Relaxed structures: SnSb2Te4

Sheets with different numbers of (0001) layers were taken from layered SnSb2Te4, stacked as in the bulk. Each sheet stands free in vacuum, and its atoms and in-plane lattice relaxed.

SnSb2Te4 (R-3m), relaxed in rVV10 (Quantum ESPRESSO):
{"group": "R-3m", "cell": {"a": 4.425, "c": 41.758}, "sites": [["Sb", "6c", 0, 0, 0.427], ["Sn", "3a", 0, 0, 0], ["Te", "6c", 0, 0, 0.1339], ["Te", "6c", 0, 0, 0.2877]]}

A sheet of SnSb2Te4 (R-3m), 1 layer, relaxed in rVV10 (Quantum ESPRESSO):
7
Lattice="4.3847 0 0 -2.1924 3.7973 0 0 0 24.2228" pbc="T T F"
Te 0 0 6.476
Sb 2.192 1.266 8.155
Te 0 2.532 10.19
Sn 0 0 12.111
Te 2.192 1.266 14.033
Sb 0 2.532 16.068
Te 0 0 17.747

A sheet of SnSb2Te4 (R-3m), 2 layers, relaxed in rVV10 (Quantum ESPRESSO):
14
Lattice="4.4027 0 0 -2.2014 3.8129 0 0 0 38.2065" pbc="T T F"
Te 0 0 6.48
Sb 2.201 1.271 8.146
Te 0 2.542 10.182
Sn 0 0 12.083
Te 2.201 1.271 14.014
Sb 0 2.542 16.025
Te 0 0 17.72
Te 2.201 1.271 20.487
Sb 0 2.542 22.181
Te 0 0 24.193
Sn 2.201 1.271 26.124
Te 0 2.542 28.025
Sb 0 0 30.061
Te 2.201 1.271 31.726
